Relaxed structures: SnSi3O8

A uniaxial stress strained SnSi3O8 along [001]. Positive strain is tensile. Indices refer to the conventional cell of the ordered crystal (C2). The atoms and the rest of the lattice relaxed, so that the only stress is the imposed one.

SnSi3O8 (C2), relaxed in LDA (VASP):
{"group": "C2", "cell": {"a": 7.006, "b": 6.949, "c": 7.077, "beta": 90.18}, "sites": [["O", "4c", 0.0329, 0.3201, 0.7628], ["O", "4c", 0.0601, 0.6922, 0.6797], ["O", "4c", 0.1748, 0.9585, 0.4356], ["O", "4c", 0.2165, 0.024, 0.0608], ["Si", "2b", 0, 0.8229, 0.5], ["Si", "4c", 0.1781, 0.5002, 0.7349], ["Sn", "2a", 0, 0.1871, 0]]}

SnSi3O8 (C2), -0.5% uniaxial strain along [001], relaxed in LDA (VASP):
{"group": "C2", "cell": {"a": 7.011, "b": 6.947, "c": 7.041, "beta": 90.17}, "sites": [["O", "4c", 0.0324, 0.3199, 0.762], ["O", "4c", 0.0595, 0.6927, 0.6806], ["O", "4c", 0.175, 0.9593, 0.4362], ["O", "4c", 0.2169, 0.0231, 0.0597], ["Si", "2b", 0, 0.8236, 0.5], ["Si", "4c", 0.1774, 0.5002, 0.735], ["Sn", "2a", 0, 0.186, 0]]}

SnSi3O8 (C2), +0.5% uniaxial strain along [001], relaxed in LDA (VASP):
{"group": "C2", "cell": {"a": 7.007, "b": 6.949, "c": 7.112, "beta": 90.2}, "sites": [["O", "4c", 0.0336, 0.3202, 0.7636], ["O", "4c", 0.0607, 0.6919, 0.6788], ["O", "4c", 0.1745, 0.9577, 0.435], ["O", "4c", 0.2159, 0.0248, 0.0619], ["Si", "2b", 0, 0.8223, 0.5], ["Si", "4c", 0.1788, 0.5002, 0.7348], ["Sn", "2a", 0, 0.1882, 0]]}

SnSi3O8 (C2), +1% uniaxial strain along [001], relaxed in LDA (VASP):
{"group": "C2", "cell": {"a": 7.006, "b": 6.952, "c": 7.147, "beta": 90.22}, "sites": [["O", "4c", 0.0343, 0.3205, 0.7644], ["O", "4c", 0.0615, 0.6914, 0.6779], ["O", "4c", 0.1741, 0.9568, 0.4343], ["O", "4c", 0.2154, 0.0257, 0.0629], ["Si", "2b", 0, 0.8215, 0.5], ["Si", "4c", 0.1796, 0.5002, 0.7347], ["Sn", "2a", 0, 0.1893, 0]]}

SnSi3O8 (C2), +1% uniaxial strain along [001], other dimensions held, relaxed in LDA (VASP):
{"group": "C2", "cell": {"a": 7.008, "b": 6.949, "c": 7.147, "beta": 90.18}, "sites": [["O", "4c", 0.0343, 0.3204, 0.7644], ["O", "4c", 0.0614, 0.6914, 0.6779], ["O", "4c", 0.174, 0.9569, 0.4343], ["O", "4c", 0.2155, 0.0257, 0.0629], ["Si", "2b", 0, 0.8215, 0.5], ["Si", "4c", 0.1796, 0.5002, 0.7348], ["Sn", "2a", 0, 0.1891, 0]]}
